Computed properties of MoReGaC (P-3m1)

This crystal was derived from MoMnGaC (P-3m1) by replacing Mn by Re.

The geometry is from r2SCAN (our DFT code, 500 eV cutoff) under symmetry constraints. Values from the hybrid HSE06 (our DFT code), PBEsol (our DFT code) and the machine-learned potential PET-OMat-S follow a separate relaxation.

Computing times, on virtual CPUs of a shared AMD EPYC server
Method | k-points | One run
r2SCAN (our DFT code) | 16×16×3 | 44 s on 1 CPU
PBEsol (our DFT code) | 16×16×3 | 45 s on 1 CPU
r2SCAN (our DFT code, second run) | 16×16×3 | 32 s on 1 CPU
rMGGAC (VASP) | 16×16×3 | not given
HSE06 (our DFT code) | 13×13×3 | 31 s on 8 CPUs
HISS (our DFT code) | 13×13×3 | 65 s on 8 CPUs
PET-OMat-S | n/a | under 1 s on 1 CPU
PBEsol+DMFT (w2dynamics) | 16×16×4 | not given
One run is the wall time to compute the 8-atom cell from scratch, at fixed geometry with those k-points, plus any analysis of its bands, orbitals and charges, which differs between methods. DMFT's k-points and times are for primitive cells, which can have fewer atoms, and one run covers its bands and all the iterations of its loop.

The formation energy's elemental references include diamond-cubic C. HSE06 tends to make a metal's bands too wide and its moments too large, so a GGA is often nearer to measurement. The density of states is a broadened average over interpolated bands, and can be 20% or more from the value at the Fermi level itself.

Trigonal, P-3m1 (No. 164), with a = 2.972 Å, c = 13.422 Å
C 1a (0, 0, 0), 1b (0, 0, 1/2)
Re 2d (1/3, 2/3, 0.4059)
Ga 2d (2/3, 1/3, 0.2508)
Mo 2d (1/3, 2/3, 0.0907)

Property | r2SCAN | HSE06 | PBEsol | PET-OMat-S
Formation energy (eV/atom) | 0.118 | 0.122 | 0.075 | 0.081
Volume per atom (Å³) | 12.83 | 13.05 | 12.68 | 13.16
Bulk modulus (GPa) | n/a | 203 | n/a | 184
Density of states at E_F (states/eV per atom) | 0.85 | 0.54 | 0.85 | n/a
Shear modulus (GPa) | n/a | 41 | n/a | 64
Debye temperature from elasticity (K) | n/a | 270 | n/a | 336
Highest phonon at Γ (cm⁻¹) | n/a | 619 | 664 | 604

It has no band gap in r2SCAN, and the states at the Fermi level are mainly Re d and Mo d. It has none in HSE06 or HISS either. Dynamical mean-field theory (PBEsol+DMFT in w2dynamics; U = 3.2 eV and J = 0.53 eV on Mo d) describes the paramagnet at 600 K. Such results depend on U and J. The paramagnet is a Fermi liquid. It has a mass enhancement of 1.0 and no large unscreened d moment.

At 0 K, r2SCAN finds a vibration that is very soft or unstable, though HSE06 finds no imaginary vibration at the zone centre. In r2SCAN it is unstable against its elements.